Relaxed structures: Hg

One point defect at a time was put into pure Hg: Hg vacancy (14-fold site); Hg interstitial; O interstitial. The perfect cell has 27 atoms. Its lattice was held, and the atoms relaxed.

Hg (P6/mmm), relaxed in PBE (VASP):
{"group": "P6/mmm", "cell": {"a": 5.608, "c": 3.303}, "sites": [["Hg", "1a", 0, 0, 0], ["Hg", "2d", "1/3", "2/3", 0.5]]}

A neutral Hg vacancy (14-fold site) in Hg (P6/mmm), 27-atom cell, relaxed in PBE (VASP):
{"group": "P6/mmm", "cell": {"a": 9.713, "c": 9.91}, "sites": [["Hg", "2c", "1/3", "2/3", 0], ["Hg", "2e", 0, 0, 0.3184], ["Hg", "4h", "1/3", "2/3", 0.3342], ["Hg", "6k", 0, 0.3324, 0.5], ["Hg", "12n", 0, 0.332, 0.166]]}

A neutral Hg interstitial in Hg (P6/mmm), 27-atom cell, relaxed in PBE (VASP):
{"group": "Amm2", "cell": {"a": 9.91, "b": 9.713, "c": 16.823}, "sites": [["Hg", "2b", 0.5, 0, 0.3209], ["Hg", "2b", 0.5, 0, 0.5068], ["Hg", "2b", 0.5, 0, 0.6897], ["Hg", "2b", 0.5, 0, 0.9961], ["Hg", "4c", 0.1549, 0, 0.0041], ["Hg", "4c", 0.1668, 0, 0.666], ["Hg", "4c", 0.1668, 0, 0.3311], ["Hg", "4d", 0, 0.1552, 0.4975], ["Hg", "4d", 0, 0.1634, 0.8329], ["Hg", "4d", 0, 0.1679, 0.1681], ["Hg", "8f", 0.2974, 0.2176, 0.5012], ["Hg", "8f", 0.3311, 0.1664, 0.8307], ["Hg", "8f", 0.3344, 0.1645, 0.1715]]}

A neutral O interstitial in Hg (P6/mmm), 27-atom cell, relaxed in PBE (VASP):
{"group": "Amm2", "cell": {"a": 9.91, "b": 9.713, "c": 16.823}, "sites": [["Hg", "2b", 0.5, 0, 0.0064], ["Hg", "2b", 0.5, 0, 0.3203], ["Hg", "2b", 0.5, 0, 0.6742], ["Hg", "4c", 0.167, 0, 0.0022], ["Hg", "4c", 0.1706, 0, 0.6723], ["Hg", "4c", 0.1708, 0, 0.3285], ["Hg", "4d", 0, 0.1672, 0.1664], ["Hg", "4d", 0, 0.1674, 0.5004], ["Hg", "4d", 0, 0.1684, 0.8336], ["Hg", "8f", 0.3111, 0.1637, 0.4989], ["Hg", "8f", 0.3342, 0.1777, 0.1631], ["Hg", "8f", 0.3349, 0.168, 0.8406], ["O", "2b", 0.5, 0, 0.5087]]}
